Relaxed structures: In2Ge3S3Te3

In In2Ge3S3Te3, every Ge atom was replaced by Sn or Pb. Each began in the structure of In2Ge3S3Te3, and the atoms and the lattice relaxed within its symmetry.

In2Sn3S3Te3 (R3m), relaxed in rVV10:
{"group": "R3m", "cell": {"a": 4.211, "c": 62.607}, "sites": [["In", "3a", 0, 0, 0.0801], ["In", "3a", 0, 0, 0.8099], ["S", "3a", 0, 0, 0.0043], ["S", "3a", 0, 0, 0.7271], ["S", "3a", 0, 0, 0.8976], ["Sn", "3a", 0, 0, 0.2676], ["Sn", "3a", 0, 0, 0.3577], ["Sn", "3a", 0, 0, 0.5432], ["Te", "3a", 0, 0, 0.1703], ["Te", "3a", 0, 0, 0.4456], ["Te", "3a", 0, 0, 0.6276]]}

In2Pb3S3Te3 (R3m), relaxed in rVV10:
{"group": "R3m", "cell": {"a": 4.261, "c": 63.419}, "sites": [["In", "3a", 0, 0, 0.0807], ["In", "3a", 0, 0, 0.8091], ["Pb", "3a", 0, 0, 0.2679], ["Pb", "3a", 0, 0, 0.3576], ["Pb", "3a", 0, 0, 0.5429], ["S", "3a", 0, 0, 0.0034], ["S", "3a", 0, 0, 0.7282], ["S", "3a", 0, 0, 0.8982], ["Te", "3a", 0, 0, 0.1687], ["Te", "3a", 0, 0, 0.4454], ["Te", "3a", 0, 0, 0.629]]}

In2Sn3S3Te3 (R3m), held on the lattice of In2Ge3S3Te3, relaxed in r2SCAN+rVV10:
{"group": "R3m", "cell": {"a": 3.987, "c": 60.083}, "sites": [["In", "3a", 0, 0, 0.1895], ["In", "3a", 0, 0, 0.9201], ["S", "3a", 0, 0, 0.1011], ["S", "3a", 0, 0, 0.2742], ["S", "3a", 0, 0, 0.9967], ["Sn", "3a", 0, 0, 0.4572], ["Sn", "3a", 0, 0, 0.642], ["Sn", "3a", 0, 0, 0.7338], ["Te", "3a", 0, 0, 0.3725], ["Te", "3a", 0, 0, 0.5545], ["Te", "3a", 0, 0, 0.8274]]}

In2Sn3S3Te3 (R3m), held on the lattice of In2Ge3S3Te3, relaxed in rVV10:
{"group": "R3m", "cell": {"a": 4.076, "c": 60.892}, "sites": [["In", "3a", 0, 0, 0.0795], ["In", "3a", 0, 0, 0.8103], ["S", "3a", 0, 0, 0.0026], ["S", "3a", 0, 0, 0.7251], ["S", "3a", 0, 0, 0.8995], ["Sn", "3a", 0, 0, 0.2672], ["Sn", "3a", 0, 0, 0.3573], ["Sn", "3a", 0, 0, 0.5434], ["Te", "3a", 0, 0, 0.1724], ["Te", "3a", 0, 0, 0.4451], ["Te", "3a", 0, 0, 0.6285]]}
